Computed properties of Ti2GaS (R3m)

Ti2GaS was built from Ti2InS (R3m) by replacing In by Ga.

r2SCAN: meta-GGA DFT, gave the structure
HSE06: hybrid DFT, relaxed for itself
PBEsol: plane-wave DFT, relaxed for itself
SevenNet-l3i5: machine-learned potential, relaxed for itself

Computing times, on virtual CPUs of a shared Intel Xeon server
Method | k-points | One run
r2SCAN | 13×13×13 | 3.6 min on 1 CPU
PBEsol | 13×13×13 | 91 s on 1 CPU
HSE06 | 11×11×11 | 2.6 min on 8 CPUs
HSEsol | 11×11×11 | 3.1 min on 8 CPUs
SevenNet-l3i5 | n/a | under 1 s on 1 CPU
One run is the wall time to compute the 4-atom cell from scratch, at fixed geometry with those k-points, plus any analysis of its bands, orbitals and charges, which differs between methods.

The formation energy's elemental references include the S8 molecule. HSE06 tends to make a metal's bands too wide and its moments too large, so a GGA is often nearer to measurement. The density of states is a broadened average over interpolated bands, and can be 20% or more from the value at the Fermi level itself.

data_Ti2GaS
_symmetry_space_group_name_H-M 'R3m'
_symmetry_Int_Tables_number 160
_cell_length_a 3.309
_cell_length_b 3.309
_cell_length_c 20.405
_cell_angle_alpha 90
_cell_angle_beta 90
_cell_angle_gamma 120
loop_
_atom_site_label
_atom_site_fract_x
_atom_site_fract_y
_atom_site_fract_z
S1 0 0 0.6059
Ti1 0 0 0.0075
Ti2 0 0 0.204
Ga1 0 0 0.4377

Formation energy (eV/atom): r2SCAN gives −0.930, HSE06 gives −0.890, PBEsol gives −0.941, SevenNet-l3i5 gives −0.924
Volume per atom (Å³): r2SCAN gives 16.13, HSE06 gives 15.90, PBEsol gives 15.72, SevenNet-l3i5 gives 16.15
Bulk modulus (GPa): PBEsol gives 121, SevenNet-l3i5 gives 121
Density of states at E_F (states/eV per atom): r2SCAN gives 0.75, HSE06 gives 0.53, PBEsol gives 0.75
Shear modulus (GPa): PBEsol gives 63, SevenNet-l3i5 gives 40
Debye temperature from elasticity (K): PBEsol gives 461, SevenNet-l3i5 gives 371
Highest phonon at Γ (cm⁻¹): r2SCAN gives 405, PBEsol gives 423, SevenNet-l3i5 gives 372

It has no band gap in r2SCAN, and the states at the Fermi level are mainly Ti d. It has none in HSE06 or HSEsol either.

At 0 K, r2SCAN finds no imaginary vibration at the zone centre.